Mn4AlGa3Ge4 (I4mm)

This crystal was derived from MnGaGe (P4/nmm) by replacing 25% of the Ga by Al in an ordered pattern.

The geometry is from r2SCAN (500 eV cutoff) under symmetry constraints. Values from the hybrid HSE06 and PBEsol follow a separate relaxation.

Computing times, on virtual CPUs of a shared AMD EPYC server
Method | k-points | One run
r2SCAN | 6×6×6 | 3.4 min on 1 CPU
PBEsol | 6×6×6 | 1.9 min on 1 CPU
r2SCAN (second run) | 6×6×6 | 1.9 min on 1 CPU
HSE06 | 6×6×6 | 2.1 min on 16 CPUs
PBEsol+DMFT (w2dynamics) | 6×6×6 | not given
One run is the wall time to compute the 12-atom cell from scratch, at fixed geometry with those k-points, plus any analysis of its bands, orbitals and charges, which differs between methods. DMFT's k-points and times are for primitive cells, which can have fewer atoms, and one run covers its bands and all the iterations of its loop.

r2SCAN tends to overstate a metal's moments. The formation energy's elemental references include antiferromagnetic fcc Mn. HSE06 tends to make a metal's bands too wide and its moments too large, so a GGA is often nearer to measurement. Bulk Mn4AlGa3Ge4 was computed with parallel spins. At its relaxed geometry under PBEsol, the lower of two antiparallel starts ends within 15 meV per magnetic atom, so the true order is left open. That test may not hold for r2SCAN, which finds much larger moments. A review of the runs doubts the bulk modulus from r2SCAN, as the result may have an error that comes from the set-up or the analysis.

The crystal is tetragonal (I4mm). Its primitive cell in POSCAR format:
Mn4AlGa3Ge4
1.0
-3.9069 3.9069 0
-3.9069 -3.9069 0
3.9069 0 5.9226
Mn Al Ga Ge
4 1 3 4
Direct
0.0002 0.0002 0.0004
0.5001 0.5001 0.0004
0.0002 0.5001 0.0004
0.5001 0.0002 0.0004
0.8984 0.8984 0.2968
0.3993 0.3993 0.2987
0.6008 0.1008 0.7016
0.1008 0.6008 0.7016
0.108 0.108 0.7161
0.6084 0.6084 0.7169
0.3917 0.8917 0.2834
0.8917 0.3917 0.2834

At 0 K, PBEsol finds no imaginary vibration at the zone centre. Its r2SCAN energy of mixing from MnGaGe and MnAlGe in the P4/nmm structure is +9 meV/atom.

Property | r2SCAN | HSE06 | PBEsol
Formation energy (eV/atom) | −0.135 | n/a | −0.173
Spin moment per atom (μB) | 0.82 | 1.24 | 0.55
Volume per atom (Å³) | 15.07 | n/a | 14.40
Bulk modulus (GPa) | 48 | n/a | 136

It has no band gap in r2SCAN, and the states at the Fermi level are mainly Mn d. It has none in HSE06 either. Dynamical mean-field theory (PBEsol+DMFT in w2dynamics; U = 6 eV and J = 0.76 eV on Mn d) describes the paramagnet at 600 K. Such results depend on U and J. The paramagnet is a bad metal, in which d electrons of Mn scatter too strongly to form quasiparticles, so it has no mass enhancement. It has unscreened d moments of up to 2.2 μB.